Eu3AsBr3 (I4132)

The starting structure is that of La3PI3 (I4132), with La replaced by Eu, I replaced by Br, and P replaced by As.

Method
VASP relaxed the atoms and the lattice in PBE+U, with PBE PAW potentials (As, Br, Eu), a 520 eV cutoff, Gaussian smearing of 0.05 eV, U = 6 eV on Eu f and 3×3×3 k-points along the computed cell's own vectors. The spins are collinear and spin–orbit coupling is left out, so no moment has an orbital part. An atom's moment is the part within a sphere round it, so the atoms' moments needn't add up to the cell's. In a test, a search of spin orders like the one below ended with antiparallel spins for three in four known antiferromagnets, and with parallel ones for seven in eight ferromagnets.

Computing times, on virtual CPUs of a shared Intel Xeon server
Method | k-points | Work | Runs | Total CPU time
PBE+U (VASP) | 3×3×3 | 1 cell of 28 atoms, relaxed | 4 | 47 h
A total includes any relaxation, mostly from another method's geometry, and further runs for band edges, spin states, other properties or references, whose cells and meshes can differ.

The PBE+U formation energy is against the pure elements, each relaxed by the same method. It includes the fitted corrections of Wang et al. (2021) that the Materials Project uses: −0.534 eV for each Br. In a test on known compounds, such values lay typically 0.05 eV per atom from measured enthalpies, and over 0.18 in one case of ten. It doesn't show whether the crystal is stable against other compounds.

Results
Net spin moment of the 28-atom cell: PBE+U gives 84.00 μB
Formation energy: PBE+U gives −2.051 eV/atom
Volume: PBE+U gives 35.84 Å³ per atom

In PBE+U the state given has parallel spins, and a gap at the computed k-points. Its spins started with sizes of 7 μB on Eu. The crystal was first relaxed from a start with parallel spins, and two other patterns of signs were then tried at that geometry. The first state is the one given. The nearest other had antiparallel spins that don't cancel, with a net moment of 70.00 μB for this cell, and lay within 1 meV per atom of Eu of it, above or below. So small a difference leaves the true order open. The relaxation kept the symmetry of the atoms and their starting spins. Any distortions of under 0.02 Å were then averaged out.

Structure
The crystal is cubic, I4132 (No. 214), with a = 12.614 Å. These and the sites are of the conventional cell, and the computed one has 28 atoms.

Element | Site | Position | Spin moment in PBE+U (μB)
As | 8a | 0.1250, 0.1250, 0.1250 | −0.07
Br | 24h | 0.1217, 0.3750, 0.3717 | −0.02
Eu | 24g | 0.1177, 0.3677, 0.1250 | 6.74